Relaxed structures: NaAlSi2O6

One point defect at a time was put into NaAlSi2O6: Al vacancy; Si vacancy. The perfect cell has 40 atoms. Its lattice was held, and the atoms relaxed.

A neutral Al vacancy in NaAlSi2O6 (C2/c), 40-atom cell, spin-polarized, relaxed in PBEsol (GPAW):
{"group": "C2", "cell": {"a": 11.851, "b": 8.613, "c": 9.5, "beta": 122.21}, "sites": [["Al", "2a", 0, 0.4684, 0], ["Al", "4c", 0.2489, 0.7874, 0.7482], ["Na", "2a", 0, 0.0753, 0], ["Na", "2b", 0, 0.5791, 0.5], ["Na", "4c", 0.2358, 0.1728, 0.7337], ["O", "4c", 0.0062, 0.1126, 0.6614], ["O", "4c", 0.0255, 0.6088, 0.1594], ["O", "4c", 0.0608, 0.3039, 0.165], ["O", "4c", 0.0737, 0.7724, 0.687], ["O", "4c", 0.1216, 0.8648, 0.9823], ["O", "4c", 0.1227, 0.3755, 0.4814], ["O", "4c", 0.1258, 0.8793, 0.2764], ["O", "4c", 0.1261, 0.3834, 0.7711], ["O", "4c", 0.1901, 0.4524, 0.0784], ["O", "4c", 0.2071, 0.9528, 0.5984], ["O", "4c", 0.2217, 0.138, 0.0847], ["O", "4c", 0.2351, 0.6425, 0.5931], ["Si", "4c", 0.0131, 0.7776, 0.8054], ["Si", "4c", 0.0182, 0.2914, 0.3034], ["Si", "4c", 0.2327, 0.9723, 0.448], ["Si", "4c", 0.2398, 0.4666, 0.9474]]}

A neutral Si vacancy in NaAlSi2O6 (C2/c), 40-atom cell, spin-polarized, relaxed in PBEsol (GPAW):
39
Lattice="3.1515 -4.3066 5.0177 3.1515 4.3066 5.0177 -6.3485 -4.3066 5.0049" pbc="T T T"
Al -0.345 -0.752 1.251
O -0.015 -0.554 3.072
Na -0.955 -2.51 3.732
O 2.143 -2.475 4.032
O -3.023 -4.287 5.078
O 1.891 0.213 5.094
O -5.543 -3.621 5.604
O -0.752 0.668 5.643
O -0.618 -2.021 6.059
Si -4 -3.562 6.195
Na 2.724 -1.642 6.179
Si 0.805 0.823 6.167
Al -2.004 -0.84 6.26
Si -0.072 -3.492 6.404
O 1.39 2.313 6.494
O -3.392 -2.102 6.555
O 1.507 -3.607 6.85
O -1.041 -4.234 7.518
O 3.737 0.195 7.534
O -4.004 -4.54 7.552
O 0.953 -0.018 7.595
O -1.571 -0.692 8.157
O -1.396 -6.595 8.521
O 3.347 -2.208 8.492
Si 0.003 -0.828 8.672
Al 2.026 -3.47 8.751
Na -3.001 -2.749 8.821
Si -0.832 -5.131 8.9
Si 3.886 -0.754 8.891
O 0.588 -2.294 8.992
O 0.741 -5.002 9.396
O 5.462 -0.616 9.387
O -1.784 -4.434 10.048
O 2.906 -0.075 10.027
O -2.187 -2.012 10.947
Na 1.154 -1.726 11.284
Si -1.627 -3.461 11.382
O -0.055 -3.66 11.879
Al 0.45 -3.568 13.752
